Relaxed structures: In6P4AsSb

One point defect at a time was put into In6P4AsSb: P vacancy (site 3 of 4); In interstitial; O interstitial. The perfect cell has 36 atoms. Its lattice was held, and the atoms relaxed.

A neutral P vacancy (site 3 of 4) in In6P4AsSb (C2), 36-atom cell, relaxed in r2SCAN:
35
Lattice="-6.0522 0 6.0494 3.0256 -9.051 6.0489 3.0256 9.051 6.0489" pbc="T T T"
Sb 0.103 0.144 3.139
In 1.536 -4.56 4.457
In -1.615 -1.556 4.619
In 1.832 1.891 4.657
As 0 -3.095 6.049
P 0 3.119 6.049
P -3.037 0.033 6.065
As 2.969 5.971 6.143
In -1.833 1.891 7.441
In 1.468 -7.501 7.452
In 1.615 -1.556 7.479
In -4.445 -1.525 7.535
In -1.537 -4.56 7.641
In 1.426 4.486 7.716
P 0.014 -6.057 9.044
P 3.131 -3.127 8.964
Sb -0.104 0.144 8.96
P -3.026 -3.039 9.074
P 3.011 2.994 9.103
P -0.106 5.924 9.183
In 1.599 -4.565 10.431
In -1.437 -7.479 10.648
In 4.415 -1.637 10.634
In -1.608 -1.525 10.612
In -1.663 4.351 10.643
In 1.557 1.55 10.695
As 0.056 -3.08 12.004
P -3.021 -6.016 12.063
P -3.016 0.033 12.083
P 3.025 -0.041 12.098
P -0.007 3.035 12.134
In -1.59 1.571 13.548
In -1.364 -4.7 13.554
In 1.636 -1.637 13.562
Sb -0.001 -0.042 15.123

A neutral P vacancy (site 3 of 4) in In6P4AsSb (C2), 36-atom cell, relaxed in PBEsol:
35
Lattice="-6.0252 0 6.0217 3.0108 -9.001 6.0199 3.0108 9.001 6.0199" pbc="T T T"
Sb 0.108 0.154 3.142
In 1.531 -4.539 4.432
In -1.613 -1.543 4.606
In 1.85 1.912 4.618
As -0.001 -3.082 6.021
P -0.001 3.09 6.021
P -3.023 0.039 6.051
As 2.953 5.932 6.115
In 1.462 -7.467 7.416
In 1.61 -1.543 7.435
In -1.852 1.912 7.423
In -4.432 -1.513 7.505
In -1.533 -4.539 7.609
In 1.413 4.455 7.683
P 3.115 -3.109 8.916
Sb -0.11 0.154 8.899
P 0.013 -6.031 9
P -3.014 -3.02 9.031
P 2.995 2.97 9.061
P -0.106 5.892 9.145
In 1.595 -4.546 10.378
In -1.431 -7.439 10.602
In 4.389 -1.633 10.584
In -1.596 -1.513 10.557
In 1.547 1.534 10.645
In -1.66 4.318 10.583
As 0.055 -3.069 11.946
P -3.009 -5.985 12.009
P -3.004 0.039 12.012
P 3.01 -0.045 12.04
P -0.008 3.016 12.073
In -1.356 -4.683 13.499
In 1.63 -1.633 13.497
In -1.586 1.562 13.481
Sb -0.003 -0.045 15.051

A neutral In interstitial in In6P4AsSb (C2), 36-atom cell, relaxed in r2SCAN:
37
Lattice="-6.0522 0 6.0494 3.0256 -9.051 6.0489 3.0256 9.051 6.0489" pbc="T T T"
Sb -0.027 0.033 3.116
In 1.528 -4.623 4.514
In -1.68 -1.58 4.629
In 1.61 1.647 4.666
P 3.026 -6.036 6.049
As -0.029 -3.092 5.999
P 3.026 0.019 6.049
As 3.026 5.965 6.049
In 3.026 8.955 6.049
P -3.062 0.002 6.087
P 0.015 3.1 6.071
In 1.552 -1.555 7.431
In -1.594 1.619 7.445
In 1.314 -7.33 7.583
In -1.576 -4.51 7.569
In -4.301 -1.716 7.737
In 1.497 4.508 7.653
P 2.92 -3.149 8.905
P 0 -5.821 9.074
Sb 0 0.034 9.074
P -3.023 3.022 9.072
P 3.022 3.022 9.075
P 0 6.009 9.074
P -2.921 -3.149 9.242
In 4.3 -1.716 10.41
In -1.498 4.508 10.495
In -1.315 -7.33 10.564
In 1.575 -4.51 10.578
In -1.553 -1.555 10.716
In 1.593 1.619 10.702
As 0.028 -3.092 12.148
P 3.061 0.002 12.06
P -0.016 3.1 12.076
In 1.679 -1.58 13.518
In -1.611 1.647 13.481
In -1.529 -4.623 13.633
Sb 0.026 0.033 15.031

A neutral In interstitial in In6P4AsSb (C2), 36-atom cell, relaxed in PBEsol:
37
Lattice="-6.0252 0 6.0217 3.0108 -9.001 6.0199 3.0108 9.001 6.0199" pbc="T T T"
Sb -0.034 0.034 3.096
In 1.523 -4.612 4.494
In -1.687 -1.565 4.608
In 1.602 1.636 4.644
P 3.011 -6.026 6.02
As -0.031 -3.073 5.959
P 3.011 0.017 6.02
P 0.017 3.081 6.046
As 3.011 5.941 6.02
In 3.011 8.919 6.02
P -3.07 0 6.064
In 1.54 -1.545 7.392
In -1.592 1.607 7.404
In -1.581 -4.476 7.523
In 1.291 -7.283 7.558
In 1.492 4.484 7.619
In -4.286 -1.715 7.714
P 2.9 -3.138 8.849
P -0.002 -5.756 9.031
Sb -0.002 0.037 9.031
P -3.009 3 9.03
P 3.005 3 9.032
P -0.002 5.973 9.031
P -2.903 -3.138 9.213
In 4.282 -1.715 10.348
In -1.496 4.484 10.443
In -1.295 -7.283 10.504
In 1.577 -4.476 10.539
In -1.543 -1.545 10.67
In 1.589 1.607 10.658
P 3.066 0 11.997
P -0.021 3.081 12.016
As 0.028 -3.073 12.102
In -1.606 1.636 13.418
In 1.683 -1.565 13.453
In -1.526 -4.612 13.567
Sb 0.03 0.034 14.965

A neutral O interstitial in In6P4AsSb (C2), 36-atom cell, relaxed in r2SCAN:
37
Lattice="-6.0522 0 6.0494 3.0256 -9.051 6.0489 3.0256 9.051 6.0489" pbc="T T T"
Sb -0.025 0.02 3.049
In 1.505 -4.579 4.515
In -1.617 -1.606 4.626
In 1.593 1.572 4.67
P 2.978 -6.04 6.062
As -0.019 -3.105 6.111
P -3.022 -0.017 6.078
P 3.028 -0.005 6.094
P 0.009 3.047 6.081
As 3.024 5.931 6.107
In -4.44 -1.57 7.532
In 1.63 -1.591 7.534
In -1.57 1.559 7.49
In 1.366 -7.37 7.595
In -1.573 -4.531 7.715
In 1.497 4.425 7.679
P 3.031 -3.159 9.013
P -3.07 -3.032 9.146
Sb 0.025 0.006 9.134
P -3.02 2.979 9.094
P 0.021 5.956 9.097
P -0.053 -5.985 9.189
P 2.984 2.976 9.171
In 4.813 -1.863 10.248
In -1.522 4.493 10.536
In 1.556 -4.573 10.565
In -1.472 -7.504 10.737
In -1.613 -1.587 10.694
In 1.399 1.732 10.819
O 3.904 -0.119 10.924
As 0.01 -3.123 12.124
P 2.952 0.227 12.134
P -0.133 3.167 12.221
In 1.811 -1.678 13.402
In -1.533 -4.671 13.638
In -1.633 1.565 13.613
Sb 0.246 0 14.913

A neutral O interstitial in In6P4AsSb (C2), 36-atom cell, relaxed in PBEsol:
37
Lattice="-6.0252 0 6.0217 3.0108 -9.001 6.0199 3.0108 9.001 6.0199" pbc="T T T"
Sb -0.028 0.02 3.035
In 1.493 -4.557 4.494
In -1.614 -1.597 4.606
In 1.581 1.563 4.653
P 2.955 -6.007 6.039
As -0.025 -3.091 6.086
P -3.012 -0.017 6.05
P 3.011 -0.004 6.066
P 0.005 3.031 6.054
As 3.003 5.895 6.083
In -4.421 -1.563 7.497
In 1.621 -1.582 7.497
In -1.568 1.55 7.452
In 1.35 -7.324 7.57
In -1.573 -4.507 7.687
In 1.488 4.389 7.651
P 3.013 -3.138 8.973
P -3.063 -3.014 9.109
Sb 0.021 0.007 9.091
P 2.965 2.946 9.136
P -3.01 2.956 9.053
P 0.021 5.922 9.056
P -0.064 -5.952 9.157
In 4.809 -1.852 10.181
In 1.546 -4.546 10.516
In -1.524 4.47 10.481
In -1.611 -1.578 10.645
In -1.478 -7.465 10.694
O 3.935 -0.077 10.847
In 1.379 1.722 10.78
As 0.004 -3.107 12.071
P 2.958 0.23 12.058
P -0.145 3.157 12.171
In 1.832 -1.681 13.312
In -1.533 -4.649 13.581
In -1.631 1.553 13.552
Sb 0.27 0.003 14.814
